Relaxed structures: Mg3Zn5S5Se3

In Mg3Zn5S5Se3, every Mg atom was replaced by Be, Ca or Cd. Each began in the structure of Mg3Zn5S5Se3, and the atoms and the lattice relaxed within its symmetry.

Mg3Zn5S5Se3 (P3m1), relaxed in LDA (VASP):
{"group": "P3m1", "cell": {"a": 3.9, "c": 25.504}, "sites": [["Mg", "1a", 0, 0, 0.5017], ["Mg", "1b", "1/3", "2/3", 0.7471], ["Mg", "1c", "2/3", "1/3", 0.8747], ["S", "1a", 0, 0, 0.597], ["S", "1b", "1/3", "2/3", 0.4694], ["S", "1b", "1/3", "2/3", 0.842], ["S", "1c", "2/3", "1/3", 0.7146], ["S", "1c", "2/3", "1/3", 0.97], ["Se", "1a", 0, 0, 0.0917], ["Se", "1b", "1/3", "2/3", 0.2188], ["Se", "1c", "2/3", "1/3", 0.3464], ["Zn", "1a", 0, 0, 0.997], ["Zn", "1b", "1/3", "2/3", 0.1243], ["Zn", "1b", "1/3", "2/3", 0.3794], ["Zn", "1c", "2/3", "1/3", 0.2516], ["Zn", "1c", "2/3", "1/3", 0.6244]]}

Be3Zn5S5Se3 (P3m1), relaxed in PBEsol (our DFT code):
{"group": "P3m1", "cell": {"a": 3.726, "c": 24.557}, "sites": [["Be", "1a", 0, 0, 0.5135], ["Be", "1b", "1/3", "2/3", 0.7512], ["Be", "1c", "2/3", "1/3", 0.8613], ["S", "1a", 0, 0, 0.5981], ["S", "1b", "1/3", "2/3", 0.489], ["S", "1b", "1/3", "2/3", 0.8366], ["S", "1c", "2/3", "1/3", 0.7258], ["S", "1c", "2/3", "1/3", 0.946], ["Se", "1a", 0, 0, 0.0776], ["Se", "1b", "1/3", "2/3", 0.216], ["Se", "1c", "2/3", "1/3", 0.3545], ["Zn", "1a", 0, 0, 0.9792], ["Zn", "1b", "1/3", "2/3", 0.1181], ["Zn", "1b", "1/3", "2/3", 0.3953], ["Zn", "1c", "2/3", "1/3", 0.2566], ["Zn", "1c", "2/3", "1/3", 0.6316]]}

Be3Zn5S5Se3 (P3m1), relaxed in LDA (VASP):
{"group": "P3m1", "cell": {"a": 3.695, "c": 24.339}, "sites": [["Be", "1a", 0, 0, 0.5133], ["Be", "1b", "1/3", "2/3", 0.7511], ["Be", "1c", "2/3", "1/3", 0.8614], ["S", "1a", 0, 0, 0.5982], ["S", "1b", "1/3", "2/3", 0.4889], ["S", "1b", "1/3", "2/3", 0.8368], ["S", "1c", "2/3", "1/3", 0.7258], ["S", "1c", "2/3", "1/3", 0.9462], ["Se", "1a", 0, 0, 0.0777], ["Se", "1b", "1/3", "2/3", 0.2159], ["Se", "1c", "2/3", "1/3", 0.3544], ["Zn", "1a", 0, 0, 0.9793], ["Zn", "1b", "1/3", "2/3", 0.1181], ["Zn", "1b", "1/3", "2/3", 0.3952], ["Zn", "1c", "2/3", "1/3", 0.2565], ["Zn", "1c", "2/3", "1/3", 0.6316]]}

Ca3Zn5S5Se3 (P3m1), relaxed in PBEsol (our DFT code):
{"group": "P3m1", "cell": {"a": 4.04, "c": 27.316}, "sites": [["Ca", "1a", 0, 0, 0.4943], ["Ca", "1b", "1/3", "2/3", 0.7464], ["Ca", "1c", "2/3", "1/3", 0.8883], ["S", "1a", 0, 0, 0.594], ["S", "1b", "1/3", "2/3", 0.4517], ["S", "1b", "1/3", "2/3", 0.845], ["S", "1c", "2/3", "1/3", 0.7039], ["S", "1c", "2/3", "1/3", 0.988], ["Se", "1a", 0, 0, 0.102], ["Se", "1b", "1/3", "2/3", 0.2197], ["Se", "1c", "2/3", "1/3", 0.3381], ["Zn", "1a", 0, 0, 0.0129], ["Zn", "1b", "1/3", "2/3", 0.1306], ["Zn", "1b", "1/3", "2/3", 0.3672], ["Zn", "1c", "2/3", "1/3", 0.2488], ["Zn", "1c", "2/3", "1/3", 0.6194]]}

Ca3Zn5S5Se3 (P3m1), relaxed in LDA (VASP):
{"group": "P3m1", "cell": {"a": 3.99, "c": 27.11}, "sites": [["Ca", "1a", 0, 0, 0.4945], ["Ca", "1b", "1/3", "2/3", 0.7468], ["Ca", "1c", "2/3", "1/3", 0.8888], ["S", "1a", 0, 0, 0.5941], ["S", "1b", "1/3", "2/3", 0.4514], ["S", "1b", "1/3", "2/3", 0.8451], ["S", "1c", "2/3", "1/3", 0.7036], ["S", "1c", "2/3", "1/3", 0.9883], ["Se", "1a", 0, 0, 0.1019], ["Se", "1b", "1/3", "2/3", 0.2195], ["Se", "1c", "2/3", "1/3", 0.3378], ["Zn", "1a", 0, 0, 0.013], ["Zn", "1b", "1/3", "2/3", 0.1306], ["Zn", "1b", "1/3", "2/3", 0.367], ["Zn", "1c", "2/3", "1/3", 0.2487], ["Zn", "1c", "2/3", "1/3", 0.6193]]}

Cd3Zn5S5Se3 (P3m1), relaxed in PBEsol (our DFT code):
{"group": "P3m1", "cell": {"a": 3.976, "c": 26.172}, "sites": [["Cd", "1a", 0, 0, 0.5002], ["Cd", "1b", "1/3", "2/3", 0.7471], ["Cd", "1c", "2/3", "1/3", 0.8797], ["S", "1a", 0, 0, 0.5964], ["S", "1b", "1/3", "2/3", 0.4636], ["S", "1b", "1/3", "2/3", 0.8428], ["S", "1c", "2/3", "1/3", 0.7106], ["S", "1c", "2/3", "1/3", 0.9758], ["Se", "1a", 0, 0, 0.0949], ["Se", "1b", "1/3", "2/3", 0.2192], ["Se", "1c", "2/3", "1/3", 0.344], ["Zn", "1a", 0, 0, 0.0016], ["Zn", "1b", "1/3", "2/3", 0.1262], ["Zn", "1b", "1/3", "2/3", 0.3754], ["Zn", "1c", "2/3", "1/3", 0.2508], ["Zn", "1c", "2/3", "1/3", 0.6222]]}

Cd3Zn5S5Se3 (P3m1), relaxed in LDA (VASP):
{"group": "P3m1", "cell": {"a": 3.938, "c": 25.941}, "sites": [["Cd", "1a", 0, 0, 0.5003], ["Cd", "1b", "1/3", "2/3", 0.7472], ["Cd", "1c", "2/3", "1/3", 0.8801], ["S", "1a", 0, 0, 0.5964], ["S", "1b", "1/3", "2/3", 0.4632], ["S", "1b", "1/3", "2/3", 0.8429], ["S", "1c", "2/3", "1/3", 0.7103], ["S", "1c", "2/3", "1/3", 0.9763], ["Se", "1a", 0, 0, 0.095], ["Se", "1b", "1/3", "2/3", 0.2191], ["Se", "1c", "2/3", "1/3", 0.3438], ["Zn", "1a", 0, 0, 0.0018], ["Zn", "1b", "1/3", "2/3", 0.1262], ["Zn", "1b", "1/3", "2/3", 0.3752], ["Zn", "1c", "2/3", "1/3", 0.2506], ["Zn", "1c", "2/3", "1/3", 0.622]]}

Cd3Zn5S5Se3 (P3m1), held on the lattice of Mg3Zn5S5Se3, relaxed in r2SCAN (our DFT code):
{"group": "P3m1", "cell": {"a": 3.957, "c": 25.848}, "sites": [["Cd", "1a", 0, 0, 0.4999], ["Cd", "1b", "1/3", "2/3", 0.747], ["Cd", "1c", "2/3", "1/3", 0.8803], ["S", "1a", 0, 0, 0.5966], ["S", "1b", "1/3", "2/3", 0.4631], ["S", "1b", "1/3", "2/3", 0.8432], ["S", "1c", "2/3", "1/3", 0.7103], ["S", "1c", "2/3", "1/3", 0.9769], ["Se", "1a", 0, 0, 0.0954], ["Se", "1b", "1/3", "2/3", 0.2193], ["Se", "1c", "2/3", "1/3", 0.3437], ["Zn", "1a", 0, 0, 0.002], ["Zn", "1b", "1/3", "2/3", 0.1261], ["Zn", "1b", "1/3", "2/3", 0.3746], ["Zn", "1c", "2/3", "1/3", 0.2504], ["Zn", "1c", "2/3", "1/3", 0.6216]]}

Cd3Zn5S5Se3 (P3m1), held on the lattice of Mg3Zn5S5Se3, relaxed in PBEsol (our DFT code):
{"group": "P3m1", "cell": {"a": 3.939, "c": 25.744}, "sites": [["Cd", "1a", 0, 0, 0.5003], ["Cd", "1b", "1/3", "2/3", 0.747], ["Cd", "1c", "2/3", "1/3", 0.8799], ["S", "1a", 0, 0, 0.5968], ["S", "1b", "1/3", "2/3", 0.4637], ["S", "1b", "1/3", "2/3", 0.843], ["S", "1c", "2/3", "1/3", 0.7106], ["S", "1c", "2/3", "1/3", 0.9764], ["Se", "1a", 0, 0, 0.095], ["Se", "1b", "1/3", "2/3", 0.2192], ["Se", "1c", "2/3", "1/3", 0.344], ["Zn", "1a", 0, 0, 0.0013], ["Zn", "1b", "1/3", "2/3", 0.1259], ["Zn", "1b", "1/3", "2/3", 0.3751], ["Zn", "1c", "2/3", "1/3", 0.2505], ["Zn", "1c", "2/3", "1/3", 0.6217]]}

Cd3Zn5S5Se3 (P3m1), held on the lattice of Mg3Zn5S5Se3, relaxed in LDA (VASP):
{"group": "P3m1", "cell": {"a": 3.901, "c": 25.506}, "sites": [["Cd", "1a", 0, 0, 0.5004], ["Cd", "1b", "1/3", "2/3", 0.7471], ["Cd", "1c", "2/3", "1/3", 0.8804], ["S", "1a", 0, 0, 0.5969], ["S", "1b", "1/3", "2/3", 0.4633], ["S", "1b", "1/3", "2/3", 0.8431], ["S", "1c", "2/3", "1/3", 0.7103], ["S", "1c", "2/3", "1/3", 0.9768], ["Se", "1a", 0, 0, 0.0951], ["Se", "1b", "1/3", "2/3", 0.2192], ["Se", "1c", "2/3", "1/3", 0.3438], ["Zn", "1a", 0, 0, 0.0014], ["Zn", "1b", "1/3", "2/3", 0.1259], ["Zn", "1b", "1/3", "2/3", 0.3748], ["Zn", "1c", "2/3", "1/3", 0.2503], ["Zn", "1c", "2/3", "1/3", 0.6215]]}
